Tetragonal In4Ga2N3As3 from first principles

In4Ga2N3As3 was built from In4Ga2P3As3 (P-4m2; itself made from In2PAs by substitution) by replacing P by N.

Method
We optimised the atoms and lattice with plane-wave r2SCAN in VASP, keeping the symmetry. We then ran the hybrid HSE06 (VASP) on the result. For comparison we relaxed it with PBEsol (VASP).

Computing times, on virtual CPUs of a shared Intel Xeon server
Method | k-points | One run
r2SCAN (VASP) | 8×8×2 | 4.2 min on 4 CPUs
PBEsol (VASP) | 8×8×2 | 3.2 min on 2 CPUs
LAK (VASP) | 8×8×2 | 16 min on 2 CPUs
HSE06 (VASP) | 8×8×2 | 22 min on 16 CPUs
One run is the wall time to compute the 12-atom cell from scratch, at fixed geometry with those k-points, plus any analysis of its bands, orbitals and charges, which differs between methods. HSE06 (VASP) takes its exact exchange from every second k-point along each axis.

The hardness isn't simulated, but is estimated as 0.151 times the shear modulus, by Teter's empirical rule. In tests on known covalent crystals, that was typically within 20% of the measured hardness, and at times 50% off. It leaves out the hardening of real samples by alloying, dopants and other defects. HSE06 tends to make a metal's bands too wide and its moments too large, so a GGA is often nearer to measurement. The density of states is a broadened average over interpolated bands, and can be 20% or more from the value at the Fermi level itself.

Structure
The crystal is tetragonal (P-4m2). Its primitive cell in POSCAR format:
In4Ga2N3As3
1.0
3.8026 0 0
0 3.8026 0
0 0 16.3207
N Ga As In
3 2 3 4
Direct
0 0 0
0 0 0.3533
0 0 0.6467
0.5 0 0.4107
0 0.5 0.5893
0.5 0.5 0.8234
0.5 0.5 0.1766
0.5 0.5 0.5
0.5 0 0.0714
0 0.5 0.9286
0 0.5 0.2823
0.5 0 0.7177

Properties
Property | Method and value
Formation energy (eV/atom) | r2SCAN gives −0.077, PBEsol gives 0.030
Volume per atom (Å³) | r2SCAN gives 19.67, PBEsol gives 19.51
Bulk modulus (GPa) | r2SCAN gives 92, PBEsol gives 89
Vickers hardness estimate (GPa) | r2SCAN gives 5.1
Density of states within 0.4 eV of E_F (states/eV per atom) | r2SCAN gives 0.14, HSE06 gives 0.10, PBEsol gives 0.18

It has no band gap in r2SCAN. It has none in HSE06 either.

Stability
At 0 K, PBEsol finds no imaginary vibration at the zone centre.